Relaxed structures: BaHgO2

Films of BaHgO2 with (11-20) faces were cut to different thicknesses. Each has the bulk's composition, and bare surfaces. Indices refer to the conventional cell of the ordered crystal (R-3m). The in-plane lattice was held at the bulk's, and all atoms relaxed.

BaHgO2 (R-3m), relaxed in PBE (VASP):
{"group": "R-3m", "cell": {"a": 4.205, "c": 19.615}, "sites": [["Ba", "3b", 0, 0, 0.5], ["Hg", "3a", 0, 0, 0], ["O", "6c", 0, 0, 0.1019]]}

The (11-20) surface of BaHgO2 (R-3m), 4.2 Å film, relaxed in PBE (VASP):
8
Lattice="6.9746 0 0 -2.5354 6.8281 0 0 0 15.1026" pbc="T T F"
O 3.941 2.519 6.625
Hg -1.268 3.414 6.578
O 0.498 4.31 6.625
Ba 3.487 0 6.848
Ba 2.22 3.414 8.255
Hg 0 0 8.525
O 1.766 0.896 8.478
O 2.673 5.933 8.478

The (11-20) surface of BaHgO2 (R-3m), 6.3 Å film, relaxed in PBE (VASP):
12
Lattice="6.9746 0 0 -2.5354 6.8281 0 0 0 17.2052" pbc="T T F"
Ba 3.487 0 6.627
O 3.941 2.499 6.685
Hg -1.268 3.414 6.663
O 0.498 4.329 6.685
Hg 0 0 8.603
O 1.885 0.659 8.603
Ba 2.22 3.414 8.603
O 2.554 6.169 8.603
O 3.941 2.499 10.52
Hg -1.268 3.414 10.542
O 0.498 4.329 10.52
Ba 3.487 0 10.578

The (11-20) surface of BaHgO2 (R-3m), 8.4 Å film, relaxed in PBE (VASP):
16
Lattice="6.9746 0 0 -2.5354 6.8281 0 0 0 19.3078" pbc="T T F"
Ba 3.487 0 6.685
O 3.938 2.515 6.69
Hg -1.268 3.414 6.659
O 0.501 4.313 6.69
Ba 2.22 3.414 8.483
Hg 0 0 8.586
O 1.874 0.69 8.57
O 2.565 6.138 8.57
O 3.833 2.724 10.738
Hg -1.268 3.414 10.722
O 0.606 4.104 10.738
Ba 3.487 0 10.825
Hg 0 0 12.649
O 1.768 0.899 12.618
Ba 2.22 3.414 12.623
O 2.671 5.929 12.618
